Crystal record: PbSnBi2 (Fm-3m)

PbSnBi2 was built from CdSnBi2 (Fm-3m) by replacing Cd by Pb.

How was it computed?
VASP relaxed the cell in r2SCAN, with PBE PAW potentials (Sn_d, Pb_d, Bi_d), a 450 eV cutoff, Gaussian smearing of 0.1 eV. That geometry also served for r2SCAN+SOC (VASP). A copy was also relaxed with PBEsol (VASP) and the machine-learned potential MACE-MPA-0.

Computing times, on virtual CPUs of a shared Intel Xeon server
Method | k-points | One run
r2SCAN (VASP) | 8×8×8 | not given
r2SCAN (GPAW) | 8×8×8 | 2.5 min on 2 CPUs
PBEsol (VASP) | 8×8×8 | not given
HLE17 (VASP) | 8×8×8 | not given
r2SCAN+SOC (VASP) | 8×8×8 | not given
HSE06 (VASP) | 6×6×6 | not given
N12-SX (VASP) | 6×6×6 | not given
MACE-MPA-0 | n/a | under 1 s on 1 CPU
One run is the wall time to compute the 4-atom cell from scratch, at fixed geometry with those k-points, plus any analysis of its bands, orbitals and charges, which differs between methods. HSE06 (VASP) takes its exact exchange from every second k-point along each axis. N12-SX (VASP) takes its exact exchange from every second k-point along each axis.

A machine-learned potential finds that this structure, once disturbed, distorts and gains at least 61 meV per atom. The Fermi velocity is from interpolated bands, which at times puts it 10 to 20% too low. The density of states is a broadened average over interpolated bands, and can be 20% or more from the value at the Fermi level itself.

Where are the atoms?
The crystal is cubic (Fm-3m). Its primitive cell in extended XYZ format, in Å:
4
Lattice="0 3.9194 3.9194 3.9194 0 3.9194 3.9194 3.9194 0" pbc="T T T"
Pb 0 0 0
Sn 3.919 3.919 3.919
Bi 1.96 1.96 1.96
Bi 5.879 5.879 5.879

What is known of its stability?
At 0 K, MACE-MPA-0 finds almost no stiffness against one strain. In r2SCAN it is unstable against its elements.

What does the calculation predict?
Formation energy (eV/atom): r2SCAN gives 0.175, PBEsol gives 0.043, MACE-MPA-0 gives 0.080
Volume per atom (Å³): r2SCAN gives 30.10, PBEsol gives 28.94, MACE-MPA-0 gives 30.52
Density of states at E_F (states/eV per atom): r2SCAN gives 0.63, PBEsol gives 0.62, r2SCAN+SOC gives 0.62
Mean Fermi velocity (10⁵ m/s): r2SCAN gives 10.8, PBEsol gives 10.9, r2SCAN+SOC gives 9.6

It has no band gap in r2SCAN. It has none in HSE06 or N12-SX either.